Relaxed structures: Pd5Cu4

Films of Pd5Cu4 with (110) faces were cut to different thicknesses. Each has the bulk's composition, and bare surfaces. Indices refer to the conventional cell of the ordered crystal (I4/mmm). On the cubic axes of the simpler crystal in which Cu and Pd aren't told apart, (110) is of the type {100}. The in-plane lattice was held at the bulk's, and all atoms relaxed.

The (110) surface of Pd5Cu4 (I4/mmm), 5.7 Å film, relaxed in r2SCAN:
9
Lattice="6.0283 0.0165 0 -1.1399 3.5111 0 0 0 16.809" pbc="T T F"
Pd 3.674 1.193 6.513
Pd 1.214 2.335 6.513
Cu 0 0 6.623
Cu 1.855 0.602 8.405
Pd -0.57 1.756 8.405
Cu 3.033 2.925 8.405
Cu 0 0 10.186
Pd 3.674 1.193 10.296
Pd 1.214 2.335 10.296

The (110) surface of Pd5Cu4 (I4/mmm), 5.7 Å film, relaxed in PBEsol:
9
Lattice="5.9749 -0.0005 0 -1.1397 3.5105 0 0 0 16.809" pbc="T T F"
Pd 3.633 1.18 6.531
Pd 1.202 2.33 6.531
Cu 0 0 6.636
Cu 1.834 0.595 8.405
Pd -0.57 1.755 8.405
Cu 3.002 2.915 8.405
Cu 0 0 10.173
Pd 3.633 1.18 10.278
Pd 1.202 2.33 10.278

The (110) surface of Pd5Cu4 (I4/mmm), 11.4 Å film, relaxed in r2SCAN:
18
Lattice="6.0283 0.0165 0 -1.1399 3.5111 0 0 0 22.4916" pbc="T T F"
Pd 3.683 1.196 6.482
Pd 1.206 2.332 6.482
Cu 0 0 6.603
Cu 1.851 0.601 8.355
Pd -0.57 1.756 8.389
Cu 3.038 2.927 8.355
Cu 0 0 10.312
Pd 3.673 1.192 10.255
Pd 1.216 2.335 10.255
Pd 1.786 0.58 12.237
Cu -0.57 1.756 12.179
Pd 3.103 2.948 12.237
Pd 0 0 14.103
Cu 3.608 1.171 14.137
Cu 1.281 2.356 14.137
Cu -0.57 1.756 15.889
Pd 1.776 0.576 16.009
Pd 3.113 2.951 16.009

The (110) surface of Pd5Cu4 (I4/mmm), 11.4 Å film, relaxed in PBEsol:
18
Lattice="5.9749 -0.0005 0 -1.1397 3.5105 0 0 0 22.4916" pbc="T T F"
Pd 3.638 1.181 6.531
Pd 1.197 2.329 6.531
Cu 0 0 6.637
Cu 1.827 0.593 8.386
Pd -0.57 1.755 8.412
Cu 3.008 2.917 8.386
Cu 0 0 10.315
Pd 3.633 1.18 10.269
Pd 1.202 2.33 10.269
Pd 1.772 0.575 12.222
Cu -0.57 1.755 12.177
Pd 3.063 2.935 12.222
Pd 0 0 14.08
Cu 3.578 1.162 14.105
Cu 1.257 2.348 14.105
Cu -0.57 1.755 15.855
Pd 1.767 0.574 15.961
Pd 3.068 2.936 15.961

The (110) surface of Pd5Cu4 (I4/mmm), 17.0 Å film, relaxed in r2SCAN:
27
Lattice="6.0283 0.0165 0 -1.1399 3.5111 0 0 0 28.1742" pbc="T T F"
Pd 3.68 1.195 6.457
Pd 1.208 2.333 6.457
Cu 0 0 6.576
Cu 1.847 0.6 8.328
Cu 3.042 2.928 8.328
Pd -0.57 1.756 8.365
Pd 3.67 1.191 10.228
Pd 1.219 2.336 10.228
Cu 0 0 10.285
Pd 1.784 0.579 12.211
Cu -0.57 1.756 12.16
Pd 3.105 2.949 12.211
Pd 0 0 14.087
Cu 3.621 1.176 14.087
Cu 1.267 2.352 14.087
Pd 1.784 0.579 15.963
Cu -0.57 1.756 16.015
Pd 3.105 2.949 15.963
Cu 0 0 17.889
Pd 3.67 1.191 17.947
Pd 1.219 2.336 17.947
Cu 1.847 0.6 19.846
Pd -0.57 1.756 19.809
Cu 3.042 2.928 19.846
Cu 0 0 21.598
Pd 3.68 1.195 21.718
Pd 1.208 2.333 21.718

The (110) surface of Pd5Cu4 (I4/mmm), 17.0 Å film, relaxed in PBEsol:
27
Lattice="5.9749 -0.0005 0 -1.1397 3.5105 0 0 0 28.1742" pbc="T T F"
Pd 3.636 1.18 6.531
Pd 1.199 2.33 6.531
Cu 0 0 6.635
Cu 1.823 0.592 8.387
Pd -0.57 1.755 8.413
Cu 3.012 2.918 8.387
Cu 0 0 10.314
Pd 3.631 1.179 10.269
Pd 1.204 2.331 10.269
Pd 1.771 0.575 12.224
Cu -0.57 1.755 12.183
Pd 3.064 2.935 12.224
Pd 0 0 14.087
Cu 3.591 1.166 14.087
Cu 1.244 2.344 14.087
Pd 1.771 0.575 15.95
Cu -0.57 1.755 15.991
Pd 3.064 2.935 15.95
Cu 0 0 17.86
Pd 3.631 1.179 17.905
Pd 1.204 2.331 17.905
Cu 1.823 0.592 19.788
Pd -0.57 1.755 19.761
Cu 3.012 2.918 19.788
Cu 0 0 21.539
Pd 3.636 1.18 21.643
Pd 1.199 2.33 21.643

The (110) surface of Pd5Cu4 (I4/mmm), 22.7 Å film, relaxed in r2SCAN:
36
Lattice="6.0283 0.0165 0 -1.1399 3.5111 0 0 0 33.8568" pbc="T T F"
Pd 3.68 1.195 6.428
Pd 1.208 2.333 6.428
Cu 0 0 6.543
Cu 1.847 0.6 8.3
Pd -0.57 1.756 8.333
Cu 3.041 2.928 8.3
Pd 3.672 1.192 10.199
Pd 1.216 2.335 10.199
Cu 0 0 10.257
Cu -0.57 1.756 12.133
Pd 1.785 0.579 12.183
Pd 3.104 2.948 12.183
Pd 0 0 14.06
Cu 3.623 1.176 14.06
Cu 1.265 2.351 14.06
Pd 1.786 0.58 15.937
Pd 3.103 2.948 15.937
Cu -0.57 1.756 15.988
Cu 0 0 17.869
Pd 3.673 1.192 17.92
Pd 1.216 2.335 17.92
Cu 1.835 0.596 19.797
Pd -0.57 1.756 19.797
Cu 3.053 2.932 19.797
Cu 0 0 21.724
Pd 3.674 1.193 21.674
Pd 1.215 2.335 21.674
Cu -0.57 1.756 23.6
Pd 1.786 0.58 23.658
Pd 3.102 2.948 23.658
Pd 0 0 25.524
Cu 3.611 1.172 25.557
Cu 1.277 2.355 25.557
Cu -0.57 1.756 27.314
Pd 1.778 0.577 27.429
Pd 3.11 2.95 27.429

The (110) surface of Pd5Cu4 (I4/mmm), 22.7 Å film, relaxed in PBEsol:
36
Lattice="5.9749 -0.0005 0 -1.1397 3.5105 0 0 0 33.8568" pbc="T T F"
Pd 3.637 1.181 6.533
Pd 1.199 2.329 6.533
Cu 0 0 6.634
Cu 1.824 0.592 8.387
Pd -0.57 1.755 8.413
Cu 3.011 2.918 8.387
Cu 0 0 10.316
Pd 3.634 1.18 10.269
Pd 1.202 2.33 10.269
Pd 1.772 0.575 12.224
Cu -0.57 1.755 12.184
Pd 3.063 2.935 12.224
Pd 0 0 14.087
Cu 3.593 1.166 14.089
Cu 1.243 2.344 14.089
Pd 1.772 0.575 15.951
Cu -0.57 1.755 15.991
Pd 3.063 2.935 15.951
Cu 0 0 17.865
Pd 3.633 1.179 17.906
Pd 1.203 2.331 17.906
Cu 1.812 0.588 19.768
Pd -0.57 1.755 19.769
Cu 3.023 2.922 19.768
Pd 3.633 1.179 21.632
Pd 1.203 2.331 21.632
Cu 0 0 21.673
Cu -0.57 1.755 23.541
Pd 1.772 0.575 23.588
Pd 3.064 2.935 23.588
Pd 0 0 25.444
Cu 3.581 1.163 25.469
Cu 1.254 2.348 25.469
Cu -0.57 1.755 27.222
Pd 1.769 0.574 27.324
Pd 3.067 2.936 27.324
